Relaxed structures: ZrMo2O8

In a sheet of ZrMo2O8, every Mo atom was replaced by Te or Re. Each began in the structure of ZrMo2O8, and the atoms and the in-plane lattice relaxed within its symmetry.

A sheet of ZrTe2O8, unstable to distortion according to a learned potential, relaxed in PBEsol (VASP):
11
Lattice="0 5.8045 0 -5.0268 -2.9022 0 0 0 19.8438" pbc="T T F"
O -1.676 2.902 6.176
Te -1.676 2.902 7.958
O -0.837 1.45 8.722
O -3.353 2.902 8.722
O -0.837 4.355 8.722
Zr 0 0 9.922
O -4.19 -1.452 11.122
O -1.674 0 11.122
O -4.19 1.452 11.122
Te -3.351 0 11.886
O -3.351 0 13.668

A sheet of ZrRe2O8, relaxed in PBEsol (VASP) (doubtful):
11
Lattice="0 5.8918 0 -5.1025 -2.9459 0 0 0 19.8166" pbc="T T F"
O -1.701 2.946 6.363
Re -1.701 2.946 8.08
O -0.866 1.5 8.754
O -3.371 2.946 8.754
O -0.866 4.392 8.754
Zr 0 0 9.908
O -4.237 -1.446 11.063
O -1.732 0 11.063
O -4.237 1.446 11.063
Re -3.402 0 11.737
O -3.402 0 13.454

A sheet of ZrTe2O8, held on the lattice of ZrMo2O8, relaxed in PBEsol (VASP):
11
Lattice="0 5.8945 0 -5.1048 -2.9473 0 0 0 19.9272" pbc="T T F"
O -1.702 2.947 6.272
Te -1.702 2.947 8.054
O -0.855 1.481 8.796
O -3.395 2.947 8.796
O -0.855 4.413 8.796
Zr 0 0 9.964
O -4.25 -1.466 11.131
O -1.71 0 11.131
O -4.25 1.466 11.131
Te -3.403 0 11.874
O -3.403 0 13.656
